Relaxed structures: InGa3Al2N6

Biaxial strain was applied to InGa3Al2N6 in the (0001) plane. Positive strain is tensile. Indices refer to the conventional cell of the ordered crystal (P3m1). The atoms and the rest of the lattice relaxed, so that the only stress is the imposed one.

InGa3Al2N6 (P3m1), relaxed in PBE (VASP):
{"group": "P3m1", "cell": {"a": 3.243, "c": 15.887}, "sites": [["Al", "1a", 0, 0, 0.8419], ["Al", "1c", "2/3", "1/3", 0.9977], ["Ga", "1a", 0, 0, 0.1583], ["Ga", "1c", "2/3", "1/3", 0.3227], ["Ga", "1c", "2/3", "1/3", 0.6817], ["In", "1a", 0, 0, 0.5029], ["N", "1a", 0, 0, 0.2827], ["N", "1a", 0, 0, 0.6416], ["N", "1a", 0, 0, 0.9615], ["N", "1c", "2/3", "1/3", 0.1174], ["N", "1c", "2/3", "1/3", 0.4453], ["N", "1c", "2/3", "1/3", 0.8064]]}

InGa3Al2N6 (P3m1), -2.4% biaxial strain in the (0001) plane, relaxed in PBE (VASP):
{"group": "P3m1", "cell": {"a": 3.165, "c": 16.078}, "sites": [["Al", "1a", 0, 0, 0.8427], ["Al", "1c", "2/3", "1/3", 0.9985], ["Ga", "1a", 0, 0, 0.1593], ["Ga", "1c", "2/3", "1/3", 0.3234], ["Ga", "1c", "2/3", "1/3", 0.6827], ["In", "1a", 0, 0, 0.5046], ["N", "1a", 0, 0, 0.2815], ["N", "1a", 0, 0, 0.6408], ["N", "1a", 0, 0, 0.9607], ["N", "1c", "2/3", "1/3", 0.1164], ["N", "1c", "2/3", "1/3", 0.4438], ["N", "1c", "2/3", "1/3", 0.8056]]}

InGa3Al2N6 (P3m1), -1.2% biaxial strain in the (0001) plane, relaxed in PBE (VASP):
{"group": "P3m1", "cell": {"a": 3.204, "c": 15.983}, "sites": [["Al", "1a", 0, 0, 0.8423], ["Al", "1c", "2/3", "1/3", 0.9981], ["Ga", "1a", 0, 0, 0.1588], ["Ga", "1c", "2/3", "1/3", 0.323], ["Ga", "1c", "2/3", "1/3", 0.6822], ["In", "1a", 0, 0, 0.5038], ["N", "1a", 0, 0, 0.2821], ["N", "1a", 0, 0, 0.6412], ["N", "1a", 0, 0, 0.9611], ["N", "1c", "2/3", "1/3", 0.1169], ["N", "1c", "2/3", "1/3", 0.4446], ["N", "1c", "2/3", "1/3", 0.806]]}

InGa3Al2N6 (P3m1), +1.2% biaxial strain in the (0001) plane, relaxed in PBE (VASP):
{"group": "P3m1", "cell": {"a": 3.282, "c": 15.789}, "sites": [["Al", "1a", 0, 0, 0.8415], ["Al", "1c", "2/3", "1/3", 0.9972], ["Ga", "1a", 0, 0, 0.1579], ["Ga", "1c", "2/3", "1/3", 0.3223], ["Ga", "1c", "2/3", "1/3", 0.6812], ["In", "1a", 0, 0, 0.5021], ["N", "1a", 0, 0, 0.2832], ["N", "1a", 0, 0, 0.6419], ["N", "1a", 0, 0, 0.9619], ["N", "1c", "2/3", "1/3", 0.1178], ["N", "1c", "2/3", "1/3", 0.446], ["N", "1c", "2/3", "1/3", 0.8069]]}

InGa3Al2N6 (P3m1), +2.4% biaxial strain in the (0001) plane, relaxed in PBE (VASP):
{"group": "P3m1", "cell": {"a": 3.321, "c": 15.69}, "sites": [["Al", "1a", 0, 0, 0.8411], ["Al", "1c", "2/3", "1/3", 0.9968], ["Ga", "1a", 0, 0, 0.1574], ["Ga", "1c", "2/3", "1/3", 0.322], ["Ga", "1c", "2/3", "1/3", 0.6808], ["In", "1a", 0, 0, 0.5012], ["N", "1a", 0, 0, 0.2837], ["N", "1a", 0, 0, 0.6423], ["N", "1a", 0, 0, 0.9623], ["N", "1c", "2/3", "1/3", 0.1182], ["N", "1c", "2/3", "1/3", 0.4468], ["N", "1c", "2/3", "1/3", 0.8073]]}

InGa3Al2N6 (P3m1), +2.4% biaxial strain in the (0001) plane, other dimensions held, relaxed in PBE (VASP):
{"group": "P3m1", "cell": {"a": 3.321, "c": 15.887}, "sites": [["Al", "1a", 0, 0, 0.8415], ["Al", "1c", "2/3", "1/3", 0.9972], ["Ga", "1a", 0, 0, 0.1579], ["Ga", "1c", "2/3", "1/3", 0.3224], ["Ga", "1c", "2/3", "1/3", 0.6811], ["In", "1a", 0, 0, 0.5015], ["N", "1a", 0, 0, 0.2834], ["N", "1a", 0, 0, 0.6419], ["N", "1a", 0, 0, 0.9619], ["N", "1c", "2/3", "1/3", 0.1179], ["N", "1c", "2/3", "1/3", 0.4464], ["N", "1c", "2/3", "1/3", 0.8069]]}
